Orthorhombic PrNiB2 from first principles

This crystal was derived from PrNiC2 (Amm2) by replacing C by B.

Our DFT code relaxed the cell in PBEsol, with our DFT code's soft PAW datasets, plane waves to 420 eV, Gaussian smearing of 0.1 eV. That geometry also served for the hybrid HSE06 (our DFT code). A copy was also relaxed with the machine-learned potential MACE-MPA-0.

Computing times, on virtual CPUs of a shared AMD EPYC server
Method | k-points | One run
PBEsol (our DFT code) | 9×10×10 | 1.7 min on 2 CPUs
r2SCAN (VASP) | 9×10×10 | not given
MS-B86bl (VASP) | 9×10×10 | not given
HSE06 (our DFT code) | 7×8×8 | 9 min on 4 CPUs
MACE-MPA-0 | n/a | under 1 s on 1 CPU
One run is the wall time to compute the 4-atom cell from scratch, at fixed geometry with those k-points, plus any analysis of its bands, orbitals and charges, which differs between methods.

PBEsol: Without U the 4f levels lie too near the Fermi level. HSE06: An open 4f shell can settle in one of several states, which need not be the lowest. HSE06 tends to make a metal's bands too wide and its moments too large, so a GGA is often nearer to measurement. The density of states is a broadened average over interpolated bands, and can be 20% or more from the value at the Fermi level itself. Bulk PrNiB2 was computed with parallel spins. At its relaxed geometry under PBEsol, the lower of two antiparallel starts ends about 60 meV per magnetic atom lower, so the moment, gap and stability given are not the ground state's.

The crystal is orthorhombic (Amm2). Its primitive cell in extended XYZ format, in Å:
4
Lattice="3.8276 0 0 0 2.4509 2.9263 0 -2.4509 2.9263" pbc="T T T"
B 1.914 -0.81 1.749
B 1.914 0.81 1.749
Ni 1.914 0 3.596
Pr 0 0 0.019

At 0 K, MACE-MPA-0 finds no imaginary vibration in a supercell of 32 atoms.

Property | Method and value
Formation energy (eV/atom) | PBEsol gives −0.242, MACE-MPA-0 gives −0.319
Spin moment per atom (μB) | PBEsol gives 0.43, HSE06 gives 0.60
Volume per atom (Å³) | PBEsol gives 13.73, MACE-MPA-0 gives 14.79
Bulk modulus (GPa) | MACE-MPA-0 gives 120
Density of states at E_F (states/eV per atom) | PBEsol gives 2.19, HSE06 gives 0.41

It has no band gap in PBEsol, and the states at the Fermi level are mainly Pr f. It has none in HSE06 either.